Relaxed structures: Y4RuIr2

One point defect at a time was put into Y4RuIr2: Y vacancy (7-fold site); Y-on-Ru antisite; Ir interstitial. The perfect cell has 28 atoms. Its lattice was held, and the atoms relaxed.

Y4RuIr2 (R-3m), relaxed in PBEsol:
{"group": "R-3m", "cell": {"a": 4.762, "c": 23.192}, "sites": [["Ir", "6c", 0, 0, 0.2507], ["Ru", "3a", 0, 0, 0], ["Y", "6c", 0, 0, 0.125], ["Y", "6c", 0, 0, 0.376]]}

A neutral Y vacancy (7-fold site) in Y4RuIr2 (R-3m), 28-atom cell, relaxed in r2SCAN:
{"group": "R3m", "cell": {"a": 9.607, "c": 23.463}, "sites": [["Ir", "3a", 0, 0, 0.2518], ["Ir", "3a", 0, 0, 0.7481], ["Ir", "9b", 0.0001, 0.5001, 0.7501], ["Ir", "9b", 0.1731, 0.3463, 0.582], ["Ru", "3a", 0, 0, 0.002], ["Ru", "9b", 0.0046, 0.5023, 0.0009], ["Y", "3a", 0, 0, 0.1289], ["Y", "3a", 0, 0, 0.3775], ["Y", "3a", 0, 0, 0.8744], ["Y", "9b", 0.0071, 0.5035, 0.3711], ["Y", "9b", 0.1691, 0.3381, 0.9567], ["Y", "9b", 0.1696, 0.3391, 0.4567], ["Y", "9b", 0.1835, 0.367, 0.2134]]}

A neutral Y vacancy (7-fold site) in Y4RuIr2 (R-3m), 28-atom cell, relaxed in PBEsol:
{"group": "R3m", "cell": {"a": 9.524, "c": 23.192}, "sites": [["Ir", "3a", 0, 0, 0.2473], ["Ir", "3a", 0, 0, 0.7522], ["Ir", "9b", 0.0003, 0.5002, 0.2498], ["Ir", "9b", 0.1731, 0.3463, 0.0824], ["Ru", "3a", 0, 0, 0.5021], ["Ru", "9b", 0.0053, 0.5027, 0.501], ["Y", "3a", 0, 0, 0.3743], ["Y", "3a", 0, 0, 0.629], ["Y", "3a", 0, 0, 0.8779], ["Y", "9b", 0.0064, 0.5032, 0.8714], ["Y", "9b", 0.169, 0.3379, 0.4564], ["Y", "9b", 0.1698, 0.3395, 0.9567], ["Y", "9b", 0.1835, 0.3669, 0.7134]]}

A neutral Y-on-Ru antisite in Y4RuIr2 (R-3m), 28-atom cell, relaxed in r2SCAN:
{"group": "R-3m", "cell": {"a": 9.607, "c": 23.463}, "sites": [["Ir", "6c", 0, 0, 0.2507], ["Ir", "18h", 0.0102, 0.5051, 0.7469], ["Ru", "9e", 0, 0.5, 0], ["Y", "3a", 0, 0, 0], ["Y", "6c", 0, 0, 0.133], ["Y", "6c", 0, 0, 0.3759], ["Y", "18h", 0.0079, 0.5039, 0.1248], ["Y", "18h", 0.0153, 0.5077, 0.3794]]}

A neutral Y-on-Ru antisite in Y4RuIr2 (R-3m), 28-atom cell, relaxed in PBEsol:
{"group": "R-3m", "cell": {"a": 9.524, "c": 23.192}, "sites": [["Ir", "6c", 0, 0, 0.2512], ["Ir", "18h", 0.01, 0.505, 0.7466], ["Ru", "9e", 0, 0.5, 0], ["Y", "3a", 0, 0, 0], ["Y", "6c", 0, 0, 0.1329], ["Y", "6c", 0, 0, 0.3763], ["Y", "18h", 0.0075, 0.5038, 0.1249], ["Y", "18h", 0.0147, 0.5074, 0.3795]]}

A neutral Ir interstitial in Y4RuIr2 (R-3m), 28-atom cell, relaxed in r2SCAN:
{"group": "R-3m", "cell": {"a": 9.607, "c": 23.463}, "sites": [["Ir", "3a", 0, 0, 0], ["Ir", "6c", 0, 0, 0.2495], ["Ir", "18h", 0.0005, 0.5003, 0.2496], ["Ru", "3b", 0, 0, 0.5], ["Ru", "9d", 0, 0.5, 0.5], ["Y", "6c", 0, 0, 0.1254], ["Y", "6c", 0, 0, 0.3749], ["Y", "18h", 0.0003, 0.5002, 0.1244], ["Y", "18h", 0.0009, 0.5004, 0.375]]}

A neutral Ir interstitial in Y4RuIr2 (R-3m), 28-atom cell, relaxed in PBEsol:
{"group": "R-3m", "cell": {"a": 9.524, "c": 23.192}, "sites": [["Ir", "3a", 0, 0, 0], ["Ir", "6c", 0, 0, 0.2493], ["Ir", "18h", 0.0003, 0.5001, 0.7506], ["Ru", "3b", 0, 0, 0.5], ["Ru", "9d", 0, 0.5, 0.5], ["Y", "6c", 0, 0, 0.1256], ["Y", "6c", 0, 0, 0.375], ["Y", "18h", 0.0004, 0.5002, 0.1241], ["Y", "18h", 0.0013, 0.5006, 0.375]]}
